Trigonal TaNb2W4Ti from first principles

This crystal was derived from TaNb2W4Mo (R-3m; itself made from TaW3 by substitution) by replacing Mo by Ti.

We optimised the atoms and lattice with plane-wave r2SCAN, keeping the symmetry. For comparison we relaxed it with the hybrid HSE12s, PBEsol and the machine-learned potential MACE-MPA-0.

Computing times, on virtual CPUs of a shared AMD EPYC server
Method | k-points | One run
r2SCAN | 10×10×10 | 1.9 min on 1 CPU
PBEsol | 10×10×10 | 60 s on 1 CPU
r2SCAN (second run) | 10×10×10 | 70 s on 1 CPU
HSE12s | 8×8×8 | 61 s on 8 CPUs
MACE-MPA-0 | n/a | under 1 s on 1 CPU
One run is the wall time to compute the 8-atom cell from scratch, at fixed geometry with those k-points, plus any analysis of its bands, orbitals and charges, which differs between methods.

HSE12s tends to make a metal's bands too wide and its moments too large, so a GGA is often nearer to measurement. HSE12s is a refit of the screened hybrid HSE06, with more exact exchange of half the range. The density of states is a broadened average over interpolated bands, and can be 20% or more from the value at the Fermi level itself.

Property | r2SCAN | HSE12s | PBEsol | MACE-MPA-0
Formation energy (eV/atom) | −0.038 | n/a | −0.054 | −0.052
Volume per atom (Å³) | 16.59 | 16.47 | 16.25 | 16.87
Bulk modulus (GPa) | 233 | n/a | 240 | 247
Density of states at E_F (states/eV per atom) | 0.85 | 0.72 | 0.87 | n/a
Shear modulus (GPa) | 73 | n/a | 79 | 80
Debye temperature from elasticity (K) | 297 | n/a | 307 | 310
Highest phonon at Γ (cm⁻¹) | n/a | n/a | 271 | 286

It has no band gap in r2SCAN. It has none in HSE12s either.

At 0 K, PBEsol finds no imaginary vibration at the zone centre.

The crystal is trigonal (R-3m). Its primitive cell in fractional coordinates:
a, b, c = 4.528, 4.528, 7.918 Å; α, β, γ = 90°, 106.62°, 120°
Nb 0.2498 0.6249 0.8747
Nb 0.7502 0.3751 0.1253
Ti 0 0.5 0.5
Ta 0 0 0
W 0.7502 0.8751 0.6254
W 0.492 0.246 0.7381
W 0.2498 0.1249 0.3746
W 0.508 0.754 0.2619